Relaxed structures: EuPdP

Films of EuPdP with (11-20) faces were cut to different thicknesses. Each has the bulk's composition, and bare surfaces. The in-plane lattice was held at the bulk's, and all atoms relaxed.

EuPdP (P63/mmc), spin-polarized, relaxed in PBEsol:
{"group": "P6_3/mmc", "cell": {"a": 4.111, "c": 8.085}, "sites": [["Eu", "2a", 0, 0, 0], ["P", "2d", "1/3", "2/3", 0.75], ["Pd", "2c", "1/3", "2/3", 0.25]]}

EuPdP (P63/mmc), spin-polarized, relaxed in r2SCAN:
{"group": "P6_3/mmc", "cell": {"a": 4.148, "c": 8.3}, "sites": [["Eu", "2a", 0, 0, 0], ["P", "2d", "1/3", "2/3", 0.75], ["Pd", "2c", "1/3", "2/3", 0.25]]}

The (11-20) surface of EuPdP (P63/mmc), 4.1 Å film, spin-polarized, relaxed in PBEsol:
12
Lattice="8.0851 0 0 0 7.121 0 0 0 15.0557" pbc="T T F"
Pd 6.064 0.995 6.476
Pd 2.021 6.126 6.476
P 2.021 1.344 6.633
Eu 0 3.56 6.638
Eu 4.043 3.56 6.638
P 6.064 5.777 6.633
Eu 0 0 8.418
Eu 4.043 0 8.418
P 6.064 2.216 8.423
P 2.021 4.905 8.423
Pd 2.021 2.565 8.58
Pd 6.064 4.556 8.58

The (11-20) surface of EuPdP (P63/mmc), 4.1 Å film, spin-polarized, relaxed in r2SCAN:
12
Lattice="8.2999 0 0 0 7.1851 0 0 0 15.0557" pbc="T T F"
Pd 6.225 0.947 6.423
Pd 2.075 6.238 6.423
Eu 0 3.593 6.609
Eu 4.15 3.593 6.609
P 2.075 1.384 6.725
P 6.225 5.801 6.725
P 6.225 2.208 8.331
P 2.075 4.977 8.331
Eu 0 0 8.447
Eu 4.15 0 8.447
Pd 2.075 2.646 8.633
Pd 6.225 4.539 8.633

The (11-20) surface of EuPdP (P63/mmc), 6.2 Å film, spin-polarized, relaxed in PBEsol:
18
Lattice="8.0851 0 0 0 7.121 0 0 0 17.1113" pbc="T T F"
P 2.021 1.319 6.444
P 6.064 5.802 6.444
Eu 0 3.56 6.564
Eu 4.043 3.56 6.564
Pd 6.064 1.038 6.693
Pd 2.021 6.083 6.693
Eu 0 0 8.556
Eu 4.043 0 8.556
Pd 2.021 2.319 8.556
P 6.064 2.45 8.556
P 2.021 4.671 8.556
Pd 6.064 4.802 8.556
Pd 6.064 1.038 10.418
Pd 2.021 6.083 10.418
Eu 0 3.56 10.547
Eu 4.043 3.56 10.547
P 2.021 1.319 10.668
P 6.064 5.802 10.668

The (11-20) surface of EuPdP (P63/mmc), 6.2 Å film, spin-polarized, relaxed in r2SCAN:
18
Lattice="8.2999 0 0 0 7.1851 0 0 0 17.1113" pbc="T T F"
P 2.075 1.34 6.448
P 6.225 5.845 6.448
Eu 0 3.593 6.536
Eu 4.15 3.593 6.536
Pd 6.225 1.037 6.683
Pd 2.075 6.148 6.683
Eu 0 0 8.556
Eu 4.15 0 8.556
Pd 2.075 2.361 8.556
P 6.225 2.453 8.556
P 2.075 4.732 8.556
Pd 6.225 4.824 8.556
Pd 6.225 1.037 10.428
Pd 2.075 6.148 10.428
Eu 0 3.593 10.576
Eu 4.15 3.593 10.576
P 2.075 1.34 10.664
P 6.225 5.845 10.664

The (11-20) surface of EuPdP (P63/mmc), 8.2 Å film, spin-polarized, relaxed in PBEsol:
24
Lattice="8.0851 0 0 0 7.121 0 0 0 19.167" pbc="T T F"
P 2.021 1.349 6.49
P 6.064 5.772 6.49
Pd 6.064 1.021 6.618
Eu 0 3.56 6.588
Eu 4.043 3.56 6.588
Pd 2.021 6.1 6.618
Eu 0 0 8.484
Eu 4.043 0 8.484
P 6.064 2.402 8.493
P 2.021 4.718 8.493
Pd 2.021 2.343 8.646
Pd 6.064 4.778 8.646
Pd 6.064 1.218 10.521
Pd 2.021 5.903 10.521
P 2.021 1.158 10.674
Eu 0 3.56 10.683
Eu 4.043 3.56 10.683
P 6.064 5.963 10.674
Pd 2.021 2.539 12.549
Pd 6.064 4.582 12.549
Eu 0 0 12.579
Eu 4.043 0 12.579
P 6.064 2.211 12.677
P 2.021 4.91 12.677

The (11-20) surface of EuPdP (P63/mmc), 8.2 Å film, spin-polarized, relaxed in r2SCAN:
24
Lattice="8.2999 0 0 0 7.1851 0 0 0 19.167" pbc="T T F"
P 2.075 1.356 6.473
P 6.225 5.829 6.473
Pd 6.225 1.034 6.612
Eu 0 3.593 6.551
Eu 4.15 3.593 6.551
Pd 2.075 6.151 6.612
Eu 0 0 8.468
Eu 4.15 0 8.468
P 6.225 2.418 8.499
P 2.075 4.767 8.499
Pd 2.075 2.374 8.627
Pd 6.225 4.811 8.627
Pd 6.225 1.219 10.54
Pd 2.075 5.966 10.54
P 2.075 1.175 10.668
Eu 0 3.593 10.699
Eu 4.15 3.593 10.699
P 6.225 6.01 10.668
Eu 0 0 12.616
Eu 4.15 0 12.616
Pd 2.075 2.558 12.555
Pd 6.225 4.627 12.555
P 6.225 2.237 12.694
P 2.075 4.949 12.694
